Crystal record: Sn2Sb2TeS4 (Cm)

Sn2Sb2TeS4 was derived from Sn2Sb2Te5 (Cm; itself made from Ge2Sb2Te5 by substitution) by replacing 80% of the Te by S in an ordered pattern.

We optimised the atoms and lattice with plane-wave r2SCAN in VASP, keeping the symmetry. We then ran the hybrid HSE06 (VASP) on the result. For comparison we relaxed it with PBEsol (VASP).

Computing times, on virtual CPUs of a shared Intel Xeon server
Method | k-points | One run
r2SCAN (VASP) | 5×5×4 | 5.4 min on 2 CPUs
PBEsol (VASP) | 5×5×4 | 3.5 min on 1 CPU
LAK (VASP) | 5×5×4 | 7.1 min on 1 CPU
HSE06 (VASP) | 3×3×2 | 5.2 min on 6 CPUs
One run is the wall time to compute the 9-atom cell from scratch, at fixed geometry with those k-points, plus any analysis of its bands, orbitals and charges, which differs between methods.

A machine-learned potential finds that this structure, once disturbed, distorts and gains at least 12 meV per atom. Spin-orbit coupling is left out of the properties listed below, though the crystal holds Sb and Te. The formation energy's elemental references include the S8 molecule.

data_Sn2Sb2TeS4
_symmetry_space_group_name_H-M 'Cm'
_symmetry_Int_Tables_number 8
_cell_length_a 13.411
_cell_length_b 5.613
_cell_length_c 9.513
_cell_angle_alpha 90
_cell_angle_beta 134.2
_cell_angle_gamma 90
loop_
_atom_site_label
_atom_site_fract_x
_atom_site_fract_y
_atom_site_fract_z
Sn1 0.4826 0 0.9692
Sn2 0.7112 0 0.8026
Sb1 0.8883 0 0.5983
Sb2 0.1014 0 0.4129
S1 0.6395 0 0.4392
Te1 0.813 0 0.2252
S2 0.9688 0 0.9755
S3 0.1922 0 0.749
S4 0.403 0 0.6282

Band gap (eV): r2SCAN gives 0.19, HSE06 gives 0.31, PBEsol gives 0.00
Formation energy (eV/atom): r2SCAN gives −0.271, PBEsol gives −0.285
Volume per atom (Å³): r2SCAN gives 28.52, PBEsol gives 26.78

At 0 K, the machine-learned potential SevenNet-0 finds it unstable, with imaginary vibration at the zone centre (down to 111i cm⁻¹).